Relaxed structures: GaP

In GaP, one Ga atom in 16 was replaced by Mo, W or Re. All runs used one cell of 32 atoms, in which the atoms and the lattice relaxed.

Mo substituting for Ga in GaP (F-43m), 1 in 16, spin-polarized, relaxed in r2SCAN:
{"group": "I-43m", "cell": {"a": 10.914}, "sites": [["Ga", "6b", 0, 0, 0.5], ["Ga", "24g", 0.0002, 0.2507, 0.2507], ["Mo", "2a", 0, 0, 0], ["P", "8c", 0.1244, 0.1244, 0.8756], ["P", "24g", 0.1248, 0.1248, 0.375]]}

Mo substituting for Ga in GaP (F-43m), 1 in 16, spin-polarized, relaxed in PBEsol:
{"group": "I-43m", "cell": {"a": 10.884}, "sites": [["Ga", "6b", 0, 0, 0.5], ["Ga", "24g", 0.0003, 0.2505, 0.2505], ["Mo", "2a", 0, 0, 0], ["P", "8c", 0.1235, 0.1235, 0.8765], ["P", "24g", 0.1249, 0.1249, 0.375]]}

Mo substituting for Ga in GaP (F-43m), 1 in 16, spin-polarized, relaxed in r2SCAN+D3(BJ):
{"group": "I-43m", "cell": {"a": 10.865}, "sites": [["Ga", "6b", 0, 0, 0.5], ["Ga", "24g", 0.0002, 0.2507, 0.2507], ["Mo", "2a", 0, 0, 0], ["P", "8c", 0.1245, 0.1245, 0.8755], ["P", "24g", 0.1248, 0.1248, 0.375]]}

W substituting for Ga in GaP (F-43m), 1 in 16, spin-polarized, relaxed in r2SCAN:
{"group": "I-43m", "cell": {"a": 10.916}, "sites": [["Ga", "6b", 0, 0, 0.5], ["Ga", "24g", 0.0004, 0.2508, 0.2508], ["P", "8c", 0.1239, 0.1239, 0.8761], ["P", "24g", 0.1248, 0.1248, 0.375], ["W", "2a", 0, 0, 0]]}

W substituting for Ga in GaP (F-43m), 1 in 16, spin-polarized, relaxed in PBEsol:
{"group": "I-43m", "cell": {"a": 10.887}, "sites": [["Ga", "6b", 0, 0, 0.5], ["Ga", "24g", 0.0004, 0.2507, 0.2507], ["P", "8c", 0.1233, 0.1233, 0.8767], ["P", "24g", 0.1248, 0.1248, 0.375], ["W", "2a", 0, 0, 0]]}

W substituting for Ga in GaP (F-43m), 1 in 16, spin-polarized, relaxed in r2SCAN+D3(BJ):
{"group": "I-43m", "cell": {"a": 10.867}, "sites": [["Ga", "6b", 0, 0, 0.5], ["Ga", "24g", 0.0003, 0.2509, 0.2509], ["P", "8c", 0.1241, 0.1241, 0.8759], ["P", "24g", 0.1248, 0.1248, 0.375], ["W", "2a", 0, 0, 0]]}

Re substituting for Ga in GaP (F-43m), 1 in 16, relaxed in r2SCAN:
{"group": "I-43m", "cell": {"a": 10.895}, "sites": [["Ga", "6b", 0, 0, 0.5], ["Ga", "24g", 0.0005, 0.2499, 0.2499], ["P", "8c", 0.1215, 0.1215, 0.8785], ["P", "24g", 0.1249, 0.3748, 0.6252], ["Re", "2a", 0, 0, 0]]}

Re substituting for Ga in GaP (F-43m), 1 in 16, relaxed in PBEsol:
{"group": "I-43m", "cell": {"a": 10.867}, "sites": [["Ga", "6b", 0, 0, 0.5], ["Ga", "24g", 0.0005, 0.2498, 0.2498], ["P", "8c", 0.1209, 0.1209, 0.8791], ["P", "24g", 0.1249, 0.3748, 0.6252], ["Re", "2a", 0, 0, 0]]}

Re substituting for Ga in GaP (F-43m), 1 in 16, relaxed in r2SCAN+D3(BJ):
{"group": "I-43m", "cell": {"a": 10.845}, "sites": [["Ga", "6b", 0, 0, 0.5], ["Ga", "24g", 0.0004, 0.25, 0.25], ["P", "8c", 0.1217, 0.1217, 0.8783], ["P", "24g", 0.1249, 0.3748, 0.6252], ["Re", "2a", 0, 0, 0]]}
